Relaxed structures: WRuCu2Al6

One point defect at a time was put into WRuCu2Al6: Ru-on-Al antisite (site 1 of 6); Ru-on-Al antisite (site 3 of 6); W-on-Cu antisite (14-fold site). The perfect cell has 30 atoms. Its lattice was held, and the atoms relaxed.

WRuCu2Al6 (Amm2), relaxed in PBEsol:
{"group": "Amm2", "cell": {"a": 4.313, "b": 4.274, "c": 15.147}, "sites": [["Al", "2a", 0, 0, 0.0018], ["Al", "2a", 0, 0, 0.1883], ["Al", "2a", 0, 0, 0.806], ["Al", "2b", 0.5, 0, 0.3015], ["Al", "2b", 0.5, 0, 0.5038], ["Al", "2b", 0.5, 0, 0.6952], ["Cu", "2a", 0, 0, 0.3961], ["Cu", "2a", 0, 0, 0.6074], ["Ru", "2b", 0.5, 0, 0.1001], ["W", "2b", 0.5, 0, 0.8998]]}

WRuCu2Al6 (Amm2), relaxed in r2SCAN+D3(BJ)-ATM:
{"group": "Amm2", "cell": {"a": 4.297, "b": 4.26, "c": 15.122}, "sites": [["Al", "2a", 0, 0, 0.0017], ["Al", "2a", 0, 0, 0.1887], ["Al", "2a", 0, 0, 0.8058], ["Al", "2b", 0.5, 0, 0.301], ["Al", "2b", 0.5, 0, 0.5036], ["Al", "2b", 0.5, 0, 0.6956], ["Cu", "2a", 0, 0, 0.3963], ["Cu", "2a", 0, 0, 0.6068], ["Ru", "2b", 0.5, 0, 0.1009], ["W", "2b", 0.5, 0, 0.8996]]}

A neutral Ru-on-Al antisite (site 1 of 6) in WRuCu2Al6 (Amm2), 30-atom cell, relaxed in r2SCAN:
30
Lattice="-4.3131 -4.274 0 4.3131 -2.137 7.5875 -4.3131 2.137 7.5875" pbc="T T T"
Al -2.157 -2.137 0.052
Al 0 0 2.62
Al -2.157 -2.137 2.926
Al -2.247 -4.264 4.525
Al -2.066 -0.01 4.525
Al -4.308 -2.281 4.58
Al -0.005 -1.993 4.58
Cu -0.048 -4.159 5.923
Cu -4.265 -0.115 5.923
W -6.463 -2.184 6.121
W -2.157 -2.137 6.051
W 2.15 -2.09 6.121
Cu 0 0 6.144
Al -2.074 -4.26 7.683
Al -4.275 -2.142 7.664
Al -0.038 -2.132 7.664
Al -2.239 -0.014 7.683
Cu -0.008 -4.236 9.187
Ru -6.341 -2.152 9.176
Ru -2.157 -2.137 9.162
Ru 2.028 -2.122 9.176
Cu -4.305 -0.038 9.187
Cu 0 0 9.203
Al -4.277 -2.148 10.518
Al -0.036 -2.126 10.518
Al -2.188 -4.263 10.57
Al -2.125 -0.011 10.57
Al -2.157 -2.137 12.253
Al 0 0 12.303
Ru 0 0 15.014

A neutral Ru-on-Al antisite (site 1 of 6) in WRuCu2Al6 (Amm2), 30-atom cell, relaxed in PBEsol:
30
Lattice="-4.3126 -4.2738 0 4.3126 -2.1369 7.5734 -4.3126 2.1369 7.5734" pbc="T T T"
Al -2.156 -2.137 0.054
Al 0 0 2.586
Al -2.156 -2.137 2.913
Al -2.25 -4.265 4.517
Al -2.063 -0.009 4.517
Al -4.308 -2.289 4.571
Al -0.004 -1.985 4.571
Cu -0.059 -4.151 5.908
Cu -4.254 -0.123 5.908
W -2.156 -2.137 6.04
W -6.459 -2.188 6.12
W 2.147 -2.086 6.12
Cu 0 0 6.139
Al -4.27 -2.144 7.647
Al -0.043 -2.13 7.647
Al -2.064 -4.26 7.67
Al -2.249 -0.014 7.67
Ru -2.156 -2.137 9.136
Cu -0.007 -4.225 9.17
Ru -6.324 -2.156 9.151
Ru 2.012 -2.118 9.151
Cu -4.306 -0.049 9.17
Cu 0 0 9.178
Al -2.189 -4.26 10.547
Al -4.268 -2.152 10.504
Al -0.045 -2.122 10.504
Al -2.123 -0.014 10.547
Al -2.156 -2.137 12.254
Al 0 0 12.299
Ru 0 0 14.991

A neutral Ru-on-Al antisite (site 1 of 6) in WRuCu2Al6 (Amm2), 30-atom cell, relaxed in r2SCAN+D3(BJ)-ATM:
30
Lattice="-4.2969 -4.2595 0 4.2969 -2.1298 7.5611 -4.2969 2.1298 7.5611" pbc="T T T"
Al -2.148 -2.13 0.053
Al 0 0 2.618
Al -2.148 -2.13 2.919
Al -2.239 -4.25 4.51
Al -2.058 -0.01 4.51
Al -4.291 -2.273 4.56
Al -0.006 -1.986 4.56
Cu -0.045 -4.147 5.903
Cu -4.252 -0.112 5.903
W -2.148 -2.13 6.029
W -6.436 -2.175 6.096
W 2.139 -2.085 6.096
Cu 0 0 6.125
Al -4.26 -2.132 7.639
Al -0.037 -2.127 7.639
Al -2.066 -4.246 7.655
Al -2.231 -0.014 7.655
Ru -6.321 -2.145 9.143
Ru -2.148 -2.13 9.133
Ru 2.024 -2.115 9.143
Cu -0.008 -4.222 9.158
Cu -4.289 -0.037 9.158
Cu 0 0 9.165
Al -2.181 -4.25 10.535
Al -4.264 -2.142 10.485
Al -0.033 -2.117 10.485
Al -2.116 -0.01 10.535
Al -2.148 -2.13 12.203
Al 0 0 12.258
Ru 0 0 14.966

A neutral Ru-on-Al antisite (site 3 of 6) in WRuCu2Al6 (Amm2), 30-atom cell, relaxed in r2SCAN:
30
Lattice="-4.3131 -4.274 0 4.3131 -2.137 7.5875 -4.3131 2.137 7.5875" pbc="T T T"
Al -2.157 -2.137 0.096
Al 0 0 0.121
Al 0 0 2.88
Al -2.157 -2.137 3.045
Al -2.122 -4.303 4.581
Al -2.191 0.029 4.581
Al -4.373 -2.157 4.663
Al 0.06 -2.117 4.663
W 2.269 -2.172 6.047
W -6.583 -2.102 6.047
W -2.157 -2.137 6.009
Cu 0 0 6.041
Cu 0.038 -4.228 6.081
Cu -4.351 -0.046 6.081
Al -2.12 -4.295 7.613
Al 0.019 -2.163 7.595
Al -4.332 -2.111 7.595
Al -2.193 0.021 7.613
Cu 0 0 8.991
Ru -2.157 -2.137 9.061
Ru 2.156 -2.167 9.151
Ru -6.469 -2.107 9.151
Cu -0.018 -4.208 9.308
Cu -4.295 -0.066 9.308
Al -4.295 -2.286 10.443
Al -0.018 -1.988 10.443
Al -2.23 -4.271 10.503
Al -2.083 -0.003 10.503
Al -2.157 -2.137 12.124
Ru 0 0 12.108

A neutral Ru-on-Al antisite (site 3 of 6) in WRuCu2Al6 (Amm2), 30-atom cell, relaxed in PBEsol:
30
Lattice="-4.3126 -4.2738 0 4.3126 -2.1369 7.5734 -4.3126 2.1369 7.5734" pbc="T T T"
Al -2.156 -2.137 0.105
Al 0 0 0.122
Al 0 0 2.872
Al -2.156 -2.137 3.043
Al -2.119 -4.309 4.584
Al -2.194 0.035 4.584
Al -4.377 -2.159 4.655
Al 0.064 -2.115 4.655
W 2.271 -2.179 6.043
W -6.583 -2.094 6.043
W -2.156 -2.137 5.996
Cu 0 0 6.038
Cu 0.044 -4.232 6.064
Cu -4.357 -0.042 6.064
Al -2.109 -4.295 7.596
Al 0.018 -2.173 7.578
Al -4.33 -2.101 7.578
Al -2.204 0.021 7.596
Cu 0 0 8.937
Ru -2.156 -2.137 9.038
Ru 2.153 -2.166 9.127
Ru -6.466 -2.108 9.127
Cu -0.022 -4.198 9.312
Cu -4.29 -0.076 9.312
Al -4.295 -2.301 10.418
Al -0.017 -1.973 10.418
Al -2.243 -4.271 10.477
Al -2.069 -0.003 10.477
Al -2.156 -2.137 12.101
Ru 0 0 12.097

A neutral Ru-on-Al antisite (site 3 of 6) in WRuCu2Al6 (Amm2), 30-atom cell, relaxed in r2SCAN+D3(BJ)-ATM:
30
Lattice="-4.2969 -4.2595 0 4.2969 -2.1298 7.5611 -4.2969 2.1298 7.5611" pbc="T T T"
Al -2.148 -2.13 0.093
Al 0 0 0.12
Al 0 0 2.874
Al -2.148 -2.13 3.033
Al -2.113 -4.287 4.561
Al -4.355 -2.147 4.644
Al 0.058 -2.113 4.644
Al -2.183 0.028 4.561
W 2.259 -2.163 6.027
W -6.556 -2.097 6.027
W -2.148 -2.13 5.989
Cu 0 0 6.016
Cu 0.035 -4.216 6.064
Cu -4.332 -0.044 6.064
Al -2.117 -4.28 7.588
Al 0.018 -2.151 7.569
Al -4.315 -2.108 7.569
Al -2.18 0.02 7.588
Ru -2.148 -2.13 9.03
Cu 0 0 8.976
Ru 2.147 -2.159 9.12
Ru -6.444 -2.1 9.12
Cu -0.017 -4.198 9.265
Cu -4.28 -0.062 9.265
Al -4.278 -2.269 10.411
Al -0.019 -1.99 10.411
Al -2.217 -4.255 10.47
Al -2.08 -0.004 10.47
Al -2.148 -2.13 12.084
Ru 0 0 12.06

A neutral W-on-Cu antisite (14-fold site) in WRuCu2Al6 (Amm2), 30-atom cell, relaxed in r2SCAN:
30
Lattice="-4.3131 -4.274 0 4.3131 -2.137 7.5875 -4.3131 2.137 7.5875" pbc="T T T"
Al -2.186 -2.17 0.126
Al -2.141 -2.202 2.95
Al -4.314 -4.223 3.043
Al -4.367 -1.852 4.368
Al -2.297 -0.05 4.458
Al -2.013 -4.363 4.587
Al -0.045 -2.176 4.701
W -4.324 -3.995 5.941
Cu 0.076 -4.341 6.018
W -2.402 -2.208 6.049
W -6.3 -2.265 6.083
W 2.173 -2.244 6.06
Cu -4.329 -0.024 6.086
Al -0.037 -2.141 7.517
Al -2.057 -4.359 7.616
Al -4.287 2.11 7.64
Al -2.249 -0.036 7.713
Al -4.361 -1.92 7.819
Cu -4.34 -4.2 8.887
Ru -2.179 -2.157 9.119
Ru -6.518 -2.181 9.182
Ru 2.213 -2.181 9.155
Cu -0.027 -4.259 9.289
Cu -4.277 0.073 9.397
Al -0.002 -1.962 10.289
Al -2.283 -4.296 10.442
Al -4.304 -2.192 10.472
Al -2.101 -0.046 10.585
Al -2.128 -2.196 12.116
Al 0.048 -0.058 12.313

A neutral W-on-Cu antisite (14-fold site) in WRuCu2Al6 (Amm2), 30-atom cell, relaxed in PBEsol:
30
Lattice="-4.3126 -4.2738 0 4.3126 -2.1369 7.5734 -4.3126 2.1369 7.5734" pbc="T T T"
Al -2.188 -2.177 0.124
Al -2.141 -2.204 2.941
Al -4.31 -4.217 3.037
Al -4.37 -1.851 4.373
Al -2.292 -0.051 4.461
Al -2.013 -4.365 4.59
Al -0.043 -2.171 4.698
W -4.321 -3.991 5.933
Cu 0.08 -4.337 6.012
W -2.389 -2.204 6.04
W -6.312 -2.262 6.078
W 2.174 -2.249 6.056
Cu -4.331 -0.022 6.076
Al -0.034 -2.131 7.506
Al -2.065 -4.359 7.596
Al -4.288 2.107 7.631
Al -2.245 -0.041 7.69
Al -4.36 -1.917 7.79
Cu -4.344 -4.19 8.865
Ru -2.178 -2.162 9.093
Ru 2.219 -2.189 9.128
Ru -6.52 -2.187 9.157
Cu -0.031 -4.256 9.275
Cu -4.271 0.08 9.382
Al 0 -1.962 10.265
Al -2.285 -4.3 10.412
Al -4.307 -2.186 10.446
Al -2.098 -0.051 10.562
Al -2.134 -2.203 12.103
Al 0.048 -0.058 12.292

A neutral W-on-Cu antisite (14-fold site) in WRuCu2Al6 (Amm2), 30-atom cell, relaxed in r2SCAN+D3(BJ)-ATM:
30
Lattice="-4.2969 -4.2595 0 4.2969 -2.1298 7.5611 -4.2969 2.1298 7.5611" pbc="T T T"
Al -2.178 -2.161 0.123
Al -2.134 -2.193 2.941
Al -4.298 -4.209 3.033
Al -4.351 -1.847 4.353
Al -2.29 -0.049 4.443
Al -2.005 -4.345 4.567
Al -0.045 -2.17 4.681
W -4.307 -3.988 5.923
Cu 0.076 -4.327 5.998
W -2.392 -2.198 6.029
W 2.165 -2.233 6.037
W -6.277 -2.256 6.061
Cu -4.313 -0.022 6.066
Al -0.036 -2.139 7.493
Al -2.045 -4.343 7.59
Al -4.271 2.104 7.614
Al -2.242 -0.035 7.686
Al -4.346 -1.913 7.791
Cu -4.321 -4.188 8.859
Ru 2.202 -2.173 9.122
Ru -2.17 -2.149 9.088
Ru -6.492 -2.172 9.151
Cu -0.026 -4.245 9.253
Cu -4.263 0.072 9.362
Al -0.003 -1.956 10.257
Al -2.272 -4.281 10.409
Al -4.287 -2.185 10.438
Al -2.095 -0.046 10.55
Al -2.12 -2.188 12.074
Al 0.048 -0.057 12.266
